Crystal record: Ga2Al2SbAs3 (P3m1)

This crystal was built from GaAlN2 (Cm; itself made from GaN by substitution) by replacing N by Sb, then relaxing it anew from a structure of space group P3m1, then replacing 75% of the Sb by As in an ordered pattern. Its cell repeats the parent's along one axis only, so it is a superlattice, whose gap and energy can be far from those of a well-mixed alloy.

PBEsol: plane-wave DFT (ABINIT), gave the structure
PET-MAD-S 1.6: machine-learned potential, relaxed for itself
r2SCAN: meta-GGA DFT (VASP), at the PBEsol geometry

Computing times, on virtual CPUs of a shared server
Method | k-points | One run
PBEsol (ABINIT) | 6×6×2 | 1.9 min on 2 CPUs
r2SCAN (VASP) | 6×6×2 | not given
PET-MAD-S 1.6 | n/a | under 1 s on 1 CPU
One run is the wall time to compute the 8-atom cell from scratch, at fixed geometry with those k-points, plus any analysis of its bands, orbitals and charges, which differs between methods.

Trigonal, P3m1 (No. 156), with a = 4.082 Å, c = 13.435 Å
As 1a (0, 0, 0.0529), 1a (0, 0, 0.5680), 1b (1/3, 2/3, 0.8108)
Sb 1b (1/3, 2/3, 0.3119)
Al 1b (1/3, 2/3, 0.5105), 1b (1/3, 2/3, 0.9949)
Ga 1a (0, 0, 0.2354), 1a (0, 0, 0.7520)

At 0 K, PET-MAD-S 1.6 finds no imaginary vibration in a supercell of 32 atoms.

Property | PBEsol | PET-MAD-S 1.6 | r2SCAN
Band gap (eV) | 0.00 | n/a | 0.24
Formation energy (eV/atom) | −0.282 | −0.435 | n/a
Volume per atom (Å³) | 24.24 | 24.36 | n/a
Bulk modulus (GPa) | n/a | 63 | n/a

It has no band gap in PBEsol.